Relaxed structures: AlN

One point defect at a time was put into AlN: N vacancy; Al vacancy; Li interstitial. The perfect cell has 36 atoms. Its lattice was held, and the atoms relaxed.

A neutral Li interstitial in AlN (P63mc), 36-atom cell, relaxed in PBEsol (Quantum ESPRESSO):
{"group": "R3m", "cell": {"a": 9.345, "c": 14.966}, "sites": [["Al", "9b", 0.099, 0.5495, 0.0149], ["Al", "9b", 0.1101, 0.5551, 0.6753], ["Al", "9b", 0.1105, 0.221, 0.6744], ["Al", "9b", 0.2183, 0.4367, 0.8386], ["Al", "9b", 0.221, 0.1105, 0.8439], ["Al", "9b", 0.2214, 0.4428, 0.1761], ["Li", "3a", 0, 0, 0.2667], ["N", "9b", 0.1091, 0.2183, 0.2174], ["N", "9b", 0.1105, 0.2211, 0.8825], ["N", "9b", 0.1111, 0.2222, 0.5477], ["N", "9b", 0.216, 0.108, 0.7172], ["N", "9b", 0.2202, 0.1101, 0.3815], ["N", "9b", 0.2217, 0.4434, 0.7134]]}
